Relaxed structures: HfTiO4

Films of HfTiO4 with (001) faces were cut to different thicknesses. Each has the bulk's composition, and bare surfaces. Indices refer to the conventional cell of the ordered crystal (C2/m). On the tetragonal axes of the simpler crystal in which Ti and Hf aren't told apart, (001) is of the type {101}. The in-plane lattice was held at the bulk's, and all atoms relaxed.

The (001) surface of HfTiO4 (C2/m), 7.2 Å film, relaxed in PBEsol:
12
Lattice="3.9145 0 0 -1.9572 5.4062 0 0 0 19.6852" pbc="T T F"
O 1.957 2.852 6.283
Hf 0 2.637 6.864
O 0 0.851 7.58
O 0 3.162 8.711
Ti 0 1.059 9.412
O 1.957 0.734 9.603
O 1.957 4.669 10.082
Ti 0 4.344 10.273
O 0 2.24 10.974
O 0 4.552 12.105
Hf 0 2.765 12.821
O 1.957 2.55 13.402

The (001) surface of HfTiO4 (C2/m), 14.4 Å film, relaxed in PBEsol:
24
Lattice="3.9145 0 0 -1.9572 5.4062 0 0 0 26.8828" pbc="T T F"
O 1.957 2.859 6.238
Hf 0 2.714 6.847
O 0 0.989 7.717
O 0 3.595 8.535
Ti 0 1.011 9.533
O 1.957 0.759 9.738
Ti 0 4.302 10.249
O 1.957 4.668 10.213
O 0 2.388 10.834
O 0 4.501 12.219
Hf 0 2.547 12.907
O 1.957 2.043 13.005
O 0 0.655 13.878
Hf 1.957 0.151 13.975
O 0 3.603 14.664
O 1.957 0.309 16.049
Ti 0 3.802 16.634
O 1.957 3.436 16.669
O 0 1.939 17.145
Ti 1.957 1.687 17.35
O 0 4.509 18.347
O 1.957 1.709 19.166
Hf 0 5.39 20.036
O 1.957 5.245 20.645

The (001) surface of HfTiO4 (C2/m), 21.6 Å film, relaxed in PBEsol:
36
Lattice="3.9145 0 0 -1.9572 5.4062 0 0 0 34.0805" pbc="T T F"
O 1.957 2.861 6.233
Hf 0 2.713 6.841
O 0 0.987 7.708
O 0 3.577 8.539
Ti 0 1.031 9.526
O 1.957 0.775 9.727
Ti 0 4.317 10.242
O 1.957 4.685 10.196
O 0 2.402 10.844
O 0 4.53 12.199
Hf 0 2.596 12.907
O 1.957 2.127 13.05
O 0 0.665 13.768
Hf 1.957 0.207 13.947
O 0 3.655 14.696
O 1.957 0.46 15.956
Ti 0 3.815 16.635
O 1.957 3.401 16.746
O 0 1.998 17.335
Ti 1.957 1.585 17.445
O 0 4.94 18.125
O 1.957 1.744 19.384
Hf 0 5.192 20.134
O 1.957 4.734 20.313
O 0 3.272 21.03
Hf 1.957 2.804 21.173
O 1.957 0.869 21.882
O 1.957 2.997 23.237
Ti 1.957 1.082 23.839
O 0 0.715 23.885
O 0 4.624 24.354
Ti 1.957 4.368 24.555
O 1.957 1.822 25.541
O 1.957 4.412 26.373
Hf 1.957 2.686 27.24
O 0 2.538 27.848
